Relaxed structures: In4Ga2Te3Se3

One point defect at a time was put into In4Ga2Te3Se3: Se vacancy (site 1 of 3); Ga-on-Se antisite (site 2 of 3); Se vacancy (site 3 of 3). The perfect cell has 36 atoms. Its lattice was held, and the atoms relaxed.

In4Ga2Te3Se3 (P3m1), relaxed in r2SCAN+D3(BJ):
{"group": "P3m1", "cell": {"a": 4.091, "c": 25.554}, "sites": [["Ga", "1a", 0, 0, 0.0032], ["Ga", "1c", "2/3", "1/3", 0.768], ["In", "1a", 0, 0, 0.105], ["In", "1b", "1/3", "2/3", 0.3401], ["In", "1b", "1/3", "2/3", 0.4493], ["In", "1c", "2/3", "1/3", 0.6658], ["Se", "1a", 0, 0, 0.6181], ["Se", "1c", "2/3", "1/3", 0.2921], ["Se", "1c", "2/3", "1/3", 0.4971], ["Te", "1a", 0, 0, 0.817], ["Te", "1b", "1/3", "2/3", 0.1633], ["Te", "1b", "1/3", "2/3", 0.9541]]}

In4Ga2Te3Se3 (P3m1), relaxed in rVV10:
{"group": "P3m1", "cell": {"a": 4.187, "c": 25.302}, "sites": [["Ga", "1a", 0, 0, 0.0018], ["Ga", "1c", "2/3", "1/3", 0.7695], ["In", "1a", 0, 0, 0.1067], ["In", "1b", "1/3", "2/3", 0.3387], ["In", "1b", "1/3", "2/3", 0.451], ["In", "1c", "2/3", "1/3", 0.6641], ["Se", "1a", 0, 0, 0.6151], ["Se", "1c", "2/3", "1/3", 0.2892], ["Se", "1c", "2/3", "1/3", 0.5], ["Te", "1a", 0, 0, 0.8198], ["Te", "1b", "1/3", "2/3", 0.1662], ["Te", "1b", "1/3", "2/3", 0.9511]]}

In4Ga2Te3Se3 (P3m1), relaxed in r2SCAN+rVV10:
{"group": "P3m1", "cell": {"a": 4.088, "c": 25.505}, "sites": [["Ga", "1a", 0, 0, 0.0031], ["Ga", "1c", "2/3", "1/3", 0.7681], ["In", "1a", 0, 0, 0.1051], ["In", "1b", "1/3", "2/3", 0.3402], ["In", "1b", "1/3", "2/3", 0.4495], ["In", "1c", "2/3", "1/3", 0.6656], ["Se", "1a", 0, 0, 0.6176], ["Se", "1c", "2/3", "1/3", 0.2918], ["Se", "1c", "2/3", "1/3", 0.4975], ["Te", "1a", 0, 0, 0.8172], ["Te", "1b", "1/3", "2/3", 0.1637], ["Te", "1b", "1/3", "2/3", 0.9537]]}

A neutral Se vacancy (site 1 of 3) in In4Ga2Te3Se3 (P3m1), 36-atom cell, relaxed in r2SCAN+D3(BJ):
{"group": "P31m", "cell": {"a": 7.086, "c": 25.554}, "sites": [["Ga", "1a", 0, 0, 0.0025], ["Ga", "2b", "1/3", "2/3", 0.003], ["Ga", "3c", 0, 0.3196, 0.7626], ["In", "1a", 0, 0, 0.1046], ["In", "2b", "1/3", "2/3", 0.105], ["In", "3c", 0, 0.287, 0.6591], ["In", "3c", 0, 0.6658, 0.3446], ["In", "3c", 0, 0.6659, 0.454], ["Se", "2b", "1/3", "2/3", 0.6195], ["Se", "3c", 0, 0.3313, 0.502], ["Se", "3c", 0, 0.3327, 0.2965], ["Te", "1a", 0, 0, 0.8184], ["Te", "2b", "1/3", "2/3", 0.8083], ["Te", "3c", 0, 0.6658, 0.9536], ["Te", "3c", 0, 0.6671, 0.1634]]}

A neutral Se vacancy (site 1 of 3) in In4Ga2Te3Se3 (P3m1), 36-atom cell, relaxed in rVV10:
{"group": "P31m", "cell": {"a": 7.253, "c": 25.302}, "sites": [["Ga", "1a", 0, 0, 0.0005], ["Ga", "2b", "1/3", "2/3", 0.0011], ["Ga", "3c", 0, 0.321, 0.7637], ["In", "1a", 0, 0, 0.106], ["In", "2b", "1/3", "2/3", 0.1065], ["In", "3c", 0, 0.2845, 0.6562], ["In", "3c", 0, 0.6653, 0.3433], ["In", "3c", 0, 0.666, 0.4562], ["Se", "2b", "1/3", "2/3", 0.6171], ["Se", "3c", 0, 0.3307, 0.5056], ["Se", "3c", 0, 0.3323, 0.2936], ["Te", "1a", 0, 0, 0.8209], ["Te", "2b", "1/3", "2/3", 0.8113], ["Te", "3c", 0, 0.6655, 0.9501], ["Te", "3c", 0, 0.6672, 0.1661]]}

A neutral Se vacancy (site 1 of 3) in In4Ga2Te3Se3 (P3m1), 36-atom cell, relaxed in r2SCAN+rVV10:
{"group": "P31m", "cell": {"a": 7.081, "c": 25.505}, "sites": [["Ga", "1a", 0, 0, 0.0024], ["Ga", "2b", "1/3", "2/3", 0.003], ["Ga", "3c", 0, 0.3193, 0.7623], ["In", "1a", 0, 0, 0.1047], ["In", "2b", "1/3", "2/3", 0.1052], ["In", "3c", 0, 0.2867, 0.6586], ["In", "3c", 0, 0.6657, 0.3447], ["In", "3c", 0, 0.6658, 0.4544], ["Se", "2b", "1/3", "2/3", 0.6188], ["Se", "3c", 0, 0.3312, 0.5026], ["Se", "3c", 0, 0.3326, 0.2963], ["Te", "1a", 0, 0, 0.8184], ["Te", "2b", "1/3", "2/3", 0.8082], ["Te", "3c", 0, 0.6658, 0.9533], ["Te", "3c", 0, 0.6671, 0.1639]]}

A neutral Ga-on-Se antisite (site 2 of 3) in In4Ga2Te3Se3 (P3m1), 36-atom cell, spin-polarized, relaxed in r2SCAN+D3(BJ):
{"group": "P31m", "cell": {"a": 7.086, "c": 25.554}, "sites": [["Ga", "1a", 0, 0, 0.3074], ["Ga", "1a", 0, 0, 0.7678], ["Ga", "2b", "1/3", "2/3", 0.7676], ["Ga", "3c", 0, 0.6659, 0.005], ["In", "1a", 0, 0, 0.6655], ["In", "2b", "1/3", "2/3", 0.6653], ["In", "3c", 0, 0.3413, 0.4468], ["In", "3c", 0, 0.3531, 0.3367], ["In", "3c", 0, 0.6663, 0.1069], ["Se", "1a", 0, 0, 0.4913], ["Se", "2b", "1/3", "2/3", 0.2867], ["Se", "2b", "1/3", "2/3", 0.497], ["Se", "3c", 0, 0.6671, 0.6177], ["Te", "3c", 0, 0.3313, 0.1655], ["Te", "3c", 0, 0.3329, 0.9559], ["Te", "3c", 0, 0.6665, 0.8168]]}

A neutral Ga-on-Se antisite (site 2 of 3) in In4Ga2Te3Se3 (P3m1), 36-atom cell, spin-polarized, relaxed in rVV10:
{"group": "P31m", "cell": {"a": 7.253, "c": 25.302}, "sites": [["Ga", "1a", 0, 0, 0.2909], ["Ga", "1a", 0, 0, 0.7692], ["Ga", "2b", "1/3", "2/3", 0.7692], ["Ga", "3c", 0, 0.6657, 0.004], ["In", "1a", 0, 0, 0.6638], ["In", "2b", "1/3", "2/3", 0.6637], ["In", "3c", 0, 0.3348, 0.4486], ["In", "3c", 0, 0.3385, 0.3349], ["In", "3c", 0, 0.6673, 0.1092], ["Se", "1a", 0, 0, 0.4975], ["Se", "2b", "1/3", "2/3", 0.2864], ["Se", "2b", "1/3", "2/3", 0.4988], ["Se", "3c", 0, 0.6669, 0.6148], ["Te", "3c", 0, 0.3309, 0.1694], ["Te", "3c", 0, 0.3329, 0.9533], ["Te", "3c", 0, 0.6667, 0.8198]]}

A neutral Ga-on-Se antisite (site 2 of 3) in In4Ga2Te3Se3 (P3m1), 36-atom cell, spin-polarized, relaxed in r2SCAN+rVV10:
{"group": "P31m", "cell": {"a": 7.081, "c": 25.505}, "sites": [["Ga", "1a", 0, 0, 0.3066], ["Ga", "1a", 0, 0, 0.7677], ["Ga", "2b", "1/3", "2/3", 0.7676], ["Ga", "3c", 0, 0.6658, 0.0051], ["In", "1a", 0, 0, 0.6652], ["In", "2b", "1/3", "2/3", 0.665], ["In", "3c", 0, 0.3412, 0.447], ["In", "3c", 0, 0.353, 0.3366], ["In", "3c", 0, 0.6663, 0.1072], ["Se", "1a", 0, 0, 0.4917], ["Se", "2b", "1/3", "2/3", 0.2864], ["Se", "2b", "1/3", "2/3", 0.4973], ["Se", "3c", 0, 0.6671, 0.6172], ["Te", "3c", 0, 0.3312, 0.1661], ["Te", "3c", 0, 0.3329, 0.9557], ["Te", "3c", 0, 0.6665, 0.817]]}

A neutral Se vacancy (site 3 of 3) in In4Ga2Te3Se3 (P3m1), 36-atom cell, relaxed in r2SCAN+D3(BJ):
{"group": "P31m", "cell": {"a": 7.086, "c": 25.554}, "sites": [["Ga", "1a", 0, 0, 0.7658], ["Ga", "2b", "1/3", "2/3", 0.764], ["Ga", "3c", 0, 0.667, 0.0031], ["In", "1a", 0, 0, 0.6637], ["In", "2b", "1/3", "2/3", 0.6614], ["In", "3c", 0, 0.2872, 0.4552], ["In", "3c", 0, 0.3191, 0.3446], ["In", "3c", 0, 0.6671, 0.105], ["Se", "1a", 0, 0, 0.2895], ["Se", "2b", "1/3", "2/3", 0.3], ["Se", "2b", "1/3", "2/3", 0.4951], ["Se", "3c", 0, 0.6699, 0.6143], ["Te", "3c", 0, 0.3335, 0.9538], ["Te", "3c", 0, 0.3341, 0.1634], ["Te", "3c", 0, 0.6651, 0.8136]]}

A neutral Se vacancy (site 3 of 3) in In4Ga2Te3Se3 (P3m1), 36-atom cell, relaxed in rVV10:
{"group": "P31m", "cell": {"a": 7.253, "c": 25.302}, "sites": [["Ga", "1a", 0, 0, 0.7677], ["Ga", "2b", "1/3", "2/3", 0.7657], ["Ga", "3c", 0, 0.6673, 0.0019], ["In", "1a", 0, 0, 0.6624], ["In", "2b", "1/3", "2/3", 0.6597], ["In", "3c", 0, 0.2864, 0.457], ["In", "3c", 0, 0.3207, 0.3427], ["In", "3c", 0, 0.6674, 0.1071], ["Se", "1a", 0, 0, 0.2864], ["Se", "2b", "1/3", "2/3", 0.2962], ["Se", "2b", "1/3", "2/3", 0.4977], ["Se", "3c", 0, 0.6703, 0.6115], ["Te", "3c", 0, 0.3336, 0.951], ["Te", "3c", 0, 0.3345, 0.1667], ["Te", "3c", 0, 0.6649, 0.8168]]}

A neutral Se vacancy (site 3 of 3) in In4Ga2Te3Se3 (P3m1), 36-atom cell, relaxed in r2SCAN+rVV10:
{"group": "P31m", "cell": {"a": 7.081, "c": 25.505}, "sites": [["Ga", "1a", 0, 0, 0.7656], ["Ga", "2b", "1/3", "2/3", 0.7638], ["Ga", "3c", 0, 0.667, 0.0031], ["In", "1a", 0, 0, 0.6634], ["In", "2b", "1/3", "2/3", 0.6609], ["In", "3c", 0, 0.2868, 0.4555], ["In", "3c", 0, 0.3192, 0.3448], ["In", "3c", 0, 0.6672, 0.1053], ["Se", "1a", 0, 0, 0.2895], ["Se", "2b", "1/3", "2/3", 0.2999], ["Se", "2b", "1/3", "2/3", 0.4956], ["Se", "3c", 0, 0.6701, 0.6136], ["Te", "3c", 0, 0.3335, 0.9536], ["Te", "3c", 0, 0.3341, 0.164], ["Te", "3c", 0, 0.665, 0.8136]]}
